Relaxed structures: Ga2AsSb

In Ga2AsSb, every As atom was replaced by N or P. Each began in the structure of Ga2AsSb, and the atoms and the lattice relaxed within its symmetry.

Ga2NSb (P-4m2), unstable to distortion according to a learned potential, relaxed in PBEsol (VASP):
{"group": "P-4m2", "cell": {"a": 3.126, "c": 7.515}, "sites": [["Ga", "2g", 0, 0.5, 0.1578], ["N", "1a", 0, 0, 0], ["Sb", "1c", 0.5, 0.5, 0.5]]}

Ga2NSb (P-4m2), unstable to distortion according to a learned potential, relaxed in LDA (CP2K):
{"group": "P-4m2", "cell": {"a": 3.111, "c": 7.474}, "sites": [["Ga", "2g", 0, 0.5, 0.1582], ["N", "1a", 0, 0, 0], ["Sb", "1c", 0.5, 0.5, 0.5]]}

Ga2PSb (P-4m2), relaxed in r2SCAN (GPAW):
{"group": "P-4m2", "cell": {"a": 4.097, "c": 5.816}, "sites": [["Ga", "2g", 0, 0.5, 0.2255], ["P", "1a", 0, 0, 0], ["Sb", "1c", 0.5, 0.5, 0.5]]}

Ga2PSb (P-4m2), held on the lattice of Ga2AsSb, relaxed in PBEsol (VASP):
{"group": "P-4m2", "cell": {"a": 4.169, "c": 5.892}, "sites": [["Ga", "2g", 0, 0.5, 0.2243], ["P", "1a", 0, 0, 0], ["Sb", "1c", 0.5, 0.5, 0.5]]}

Ga2PSb (P-4m2), held on the lattice of Ga2AsSb, relaxed in LDA (CP2K):
{"group": "P-4m2", "cell": {"a": 4.135, "c": 5.839}, "sites": [["Ga", "2g", 0, 0.5, 0.2252], ["P", "1a", 0, 0, 0], ["Sb", "1c", 0.5, 0.5, 0.5]]}
